Relaxed structures: CuZnS4

Films of CuZnS4 with (001) faces were cut to different thicknesses. Each has the bulk's composition, and bare surfaces. The in-plane lattice was held at the bulk's, and all atoms relaxed.

The (001) surface of CuZnS4 (P21/c), 5.9 Å film, relaxed in PBE (VASP):
12
Lattice="5.8947 0 0 0 5.9089 0 0 0 17.1861" pbc="T T F"
S 5.184 2.328 6.451
S 3.52 5.197 6.473
Cu 3.088 2.98 7.302
Zn 5.652 0.097 7.392
S 2.361 0.64 7.532
S 0.674 3.53 7.456
S 5.197 0.576 9.73
S 3.509 3.594 9.654
Zn 0.218 3.051 9.794
Cu 2.782 0.026 9.884
S 2.35 2.243 10.713
S 0.686 5.283 10.735

The (001) surface of CuZnS4 (P21/c), 8.9 Å film, relaxed in PBE (VASP):
18
Lattice="5.8947 0 0 0 5.9089 0 0 0 20.1527" pbc="T T F"
S 5.199 2.324 6.428
S 3.499 5.182 6.408
Zn 5.711 0.021 7.244
Cu 3.037 2.953 7.214
S 2.371 0.617 7.499
S 0.633 3.49 7.518
S 5.197 0.574 9.549
S 3.491 3.611 9.512
Cu 2.933 0 10.076
Zn 5.88 2.954 10.076
S 2.374 2.298 10.641
S 0.668 5.335 10.604
S 5.232 2.419 12.635
S 3.494 5.292 12.653
Cu 2.828 2.956 12.939
Zn 0.155 5.887 12.909
S 2.367 0.727 13.745
S 0.666 3.585 13.725

The (001) surface of CuZnS4 (P21/c), 11.9 Å film, relaxed in PBE (VASP):
24
Lattice="5.8947 0 0 0 5.9089 0 0 0 23.1194" pbc="T T F"
S 5.194 2.312 6.43
S 3.491 5.182 6.458
Cu 3.043 2.947 7.239
Zn 5.703 0.024 7.273
S 0.635 3.489 7.503
S 2.371 0.6 7.573
S 3.49 3.615 9.503
S 5.211 0.606 9.551
Cu 2.89 0.033 10.012
Zn 0.038 3.023 9.977
S 2.403 2.342 10.686
S 0.633 5.372 10.652
S 3.457 5.297 12.434
S 5.227 2.417 12.468
Zn 5.823 0.069 13.142
Cu 2.97 2.987 13.107
S 2.37 0.661 13.616
S 0.649 3.56 13.569
S 3.489 3.554 15.546
S 5.225 0.534 15.616
Zn 0.158 2.979 15.847
Cu 2.818 5.902 15.881
S 2.369 2.228 16.662
S 0.666 5.266 16.689
